Relaxed structures: MoSSe

In a sheet of MoSSe, a fraction x of the S atoms was replaced by Te. Every composition used one cell of 12 atoms with 4 of these sites, and the atoms and the in-plane lattice relaxed.

A sheet of Mo4TeS3Se4, relaxed in r2SCAN (VASP):
12
Lattice="5.7007 3.2895 0 -5.7007 3.2895 0 0 0 16.4295" pbc="T T F"
Se -1.899 3.284 6.51
Se 3.801 3.295 6.51
S 0.955 4.934 6.641
S 0.947 1.645 6.717
Mo 2.849 1.645 8.178
Mo 0.02 3.322 8.181
Mo 2.812 4.934 8.178
Mo 0.02 6.546 8.181
S 0.95 4.934 9.704
Se -1.9 3.287 9.834
Se 3.801 3.292 9.834
Te 0.947 1.645 10.107

A sheet of Mo4TeS3Se4, relaxed in PBEsol (VASP):
12
Lattice="5.6145 3.2395 0 -5.6145 3.2395 0 0 0 16.4295" pbc="T T F"
Se -1.87 3.234 6.502
Se 3.744 3.245 6.502
S 0.94 4.859 6.637
S 0.933 1.62 6.704
Mo 2.805 1.62 8.176
Mo 0.018 3.269 8.179
Mo 2.772 4.859 8.182
Mo 0.018 6.449 8.179
S 0.935 4.859 9.711
Se -1.871 3.238 9.847
Se 3.744 3.241 9.847
Te 0.932 1.62 10.112

A sheet of Mo2TeSSe2, relaxed in r2SCAN (VASP):
12
Lattice="5.7763 3.3269 0 -5.7763 3.3269 0 0 0 16.493" pbc="T T F"
Te 0.965 4.99 6.318
Se -1.927 3.325 6.592
Se 3.849 3.329 6.592
S 0.964 1.663 6.804
Mo -2.889 1.663 8.243
Mo 2.887 1.663 8.25
Mo -5.775 3.327 8.246
Mo 0.002 3.327 8.246
S 0.964 4.99 9.689
Se -1.927 3.329 9.901
Se 3.849 3.325 9.901
Te 0.965 1.663 10.175

A sheet of Mo2TeSSe2, relaxed in PBEsol (VASP):
12
Lattice="5.6857 3.2736 0 -5.6857 3.2736 0 0 0 16.493" pbc="T T F"
Te 0.951 4.91 6.316
Se -1.897 3.271 6.582
Se 3.789 3.276 6.582
S 0.948 1.637 6.788
Mo 2.841 1.637 8.244
Mo -5.684 3.274 8.246
Mo 0.002 3.274 8.246
Mo 2.841 4.91 8.249
S 0.948 4.91 9.705
Se -1.897 3.276 9.911
Se 3.789 3.271 9.911
Te 0.951 1.637 10.177

A sheet of Mo4Te3SSe4, relaxed in r2SCAN (VASP):
12
Lattice="5.8577 3.3855 0 -5.8577 3.3855 0 0 0 16.5564" pbc="T T F"
Te 0.977 1.693 6.404
Se -1.96 3.38 6.59
Se 3.898 3.391 6.59
S 0.984 5.078 6.806
Mo -2.928 1.693 8.248
Mo -0.025 3.429 8.242
Mo -2.878 5.078 8.24
Mo -0.025 6.728 8.242
Se -1.955 3.38 9.879
Se 3.903 3.391 9.879
Te 0.978 1.693 10.063
Te 0.984 5.078 10.156

A sheet of Mo4Te3SSe4, relaxed in PBEsol (VASP):
12
Lattice="5.7595 3.3297 0 -5.7595 3.3297 0 0 0 16.5564" pbc="T T F"
Te 0.962 1.665 6.392
Se -1.928 3.325 6.582
Se 3.832 3.334 6.582
S 0.968 4.995 6.793
Mo -2.879 1.665 8.245
Mo -0.022 3.369 8.239
Mo -2.834 4.995 8.244
Mo -0.022 6.62 8.239
Se -1.921 3.323 9.892
Se 3.839 3.336 9.892
Te 0.959 1.665 10.079
Te 0.967 4.995 10.16
